Computed properties of AuMgCu2 (P4/mmm)

This crystal was modelled from AuAgCu2 (P4/mmm) by replacing Ag by Mg.

How was it computed?
We optimised the atoms and lattice with plane-wave r2SCAN in our DFT code, keeping the symmetry. For comparison we relaxed it with the hybrid HSE06 (our DFT code).

Computing times, on virtual CPUs of a shared AMD EPYC server
Method | k-points | One run
r2SCAN (our DFT code) | 10×10×11 | 31 s on 1 CPU
OFR2 (VASP) | 10×10×11 | not given
LAK (VASP) | 10×10×11 | not given
HISS (our DFT code) | 8×8×9 | 37 s on 4 CPUs
HSE06 (our DFT code) | 8×8×9 | 36 s on 4 CPUs
One run is the wall time to compute the 4-atom cell from scratch, at fixed geometry with those k-points, plus any analysis of its bands, orbitals and charges, which differs between methods.

The plasma energy is the unscreened one, from the bands' slopes on the Fermi surface, which was sampled on a fine grid of its own, and not on the k-mesh. It is not the plasmon's energy, which is shifted by transitions between bands. Among metals that have been measured, Drude fits to optical data mostly come within 10% of such values for simple and noble metals. They are up to about 40% lower for transition metals and their compounds, and lower still for strongly correlated ones. The mean over directions is a root mean square. Spin-orbit coupling can matter with Au: in tests on metals with 5d elements, it lowered the plasma energy by 5% typically and 17% at most. The resistivity is only the part that phonons cause in a perfect, ordered crystal, by the Boltzmann equation with harmonic phonons and no thermal expansion. In tests, half of 74 compounds measured 1.1 to 2 times r2SCAN's value, or 1.2 to 2.1 times PBEsol's, in part from their defects. A quarter measured more, carbides often several times as much, and a few about a third less than was computed. Spin-orbit coupling is left out, and can matter with Au: in tests with Ta, W, Re, Ir and Pt, leaving it out put the resistivity 4 to 36% low. The mean over directions is the inverse of the mean conductivity, and is near a polycrystal's value. HSE06 tends to make a metal's bands too wide and its moments too large, so a GGA is often nearer to measurement.

Where are the atoms?
data_AuMgCu2
_symmetry_space_group_name_H-M 'P4/mmm'
_symmetry_Int_Tables_number 123
_cell_length_a 3.856
_cell_length_b 3.856
_cell_length_c 3.867
_cell_angle_alpha 90
_cell_angle_beta 90
_cell_angle_gamma 90
loop_
_atom_site_label
_atom_site_fract_x
_atom_site_fract_y
_atom_site_fract_z
Cu1 0 0.5 0.5
Mg1 0 0 0
Au1 0.5 0.5 0

What does the calculation predict?
Formation energy (eV/atom): r2SCAN gives −0.204, HSE06 gives −0.237
Volume per atom (Å³): r2SCAN gives 14.37, HSE06 gives 14.79
Resistivity from phonons at 300 K (mean over directions), in μΩ cm: r2SCAN gives 4.17
Drude plasma energy (mean over directions), in eV: r2SCAN gives 8.64

It has no band gap in r2SCAN. It has none in HISS or HSE06 either. The force field EAM has no result, as it relaxes the crystal to another structure.

What is known of its stability?
At 0 K, r2SCAN finds no imaginary vibration in a supercell of 144 atoms.